Tetragonal Mn6AgZnN2 from first principles

The starting structure is that of Mn3ZnN (Pm-3m), with half of the Zn replaced by Ag in one ordered arrangement.

The geometry is from PBEsol (VASP, 520 eV cutoff) under symmetry constraints. Values from the machine-learned potential MACE-MPA-0 follow a separate relaxation.

Computing times, on virtual CPUs of a shared server
Method | k-points | One run
PBEsol (VASP) | 8×8×4 | 2.8 min on 6 CPUs
MACE-MPA-0 | n/a | under 1 s on 1 CPU
One run is the wall time to compute the 10-atom cell from scratch, at fixed geometry with those k-points, plus any analysis of its bands, orbitals and charges, which differs between methods.

The density of states is a broadened average over interpolated bands, and can be 20% or more from the value at the Fermi level itself. The formation energy's elemental references include antiferromagnetic fcc Mn. The spins were started parallel, and another order may lie lower.

Property | PBEsol | MACE-MPA-0
Formation energy (eV/atom) | −0.227 | −0.201
Spin moment per atom (μB) | 1.05 | n/a
Volume per atom (Å³) | 10.92 | 11.73
Bulk modulus (GPa) | n/a | 124
Density of states at E_F (states/eV per atom) | 0.80 | n/a

It has no band gap in PBEsol, and the states at the Fermi level are mainly Mn d.

At 0 K, MACE-MPA-0 finds no imaginary vibration in a supercell of 40 atoms.

data_Mn6AgZnN2
_symmetry_space_group_name_H-M 'P4/mmm'
_symmetry_Int_Tables_number 123
_cell_length_a 3.765
_cell_length_b 3.765
_cell_length_c 7.701
_cell_angle_alpha 90
_cell_angle_beta 90
_cell_angle_gamma 90
loop_
_atom_site_label
_atom_site_fract_x
_atom_site_fract_y
_atom_site_fract_z
N1 0.5 0.5 0.247
Mn1 0 0.5 0.2287
Mn2 0.5 0.5 0
Mn3 0.5 0.5 0.5
Zn1 0 0 0
Ag1 0 0 0.5